Relaxed structures: ZnO

The crystal structure of ZnO was changed from zinc blende to wurtzite or rocksalt. The composition was held, and the atoms and the lattice relaxed within each structure's symmetry.

ZnO (F-43m), relaxed in LDA (GPAW):
{"group": "F-43m", "cell": {"a": 4.476}, "sites": [["O", "4d", 0.25, 0.25, 0.75], ["Zn", "4a", 0, 0, 0]]}

ZnO (F-43m), relaxed in SCAN (GPAW):
{"group": "F-43m", "cell": {"a": 4.543}, "sites": [["O", "4d", 0.25, 0.25, 0.75], ["Zn", "4a", 0, 0, 0]]}

ZnO (Fm-3m), relaxed in LDA (GPAW):
{"group": "Fm-3m", "cell": {"a": 4.204}, "sites": [["O", "4b", 0, 0, 0.5], ["Zn", "4a", 0, 0, 0]]}

ZnO (Fm-3m), relaxed in SCAN (GPAW):
{"group": "Fm-3m", "cell": {"a": 4.261}, "sites": [["O", "4b", 0, 0, 0.5], ["Zn", "4a", 0, 0, 0]]}
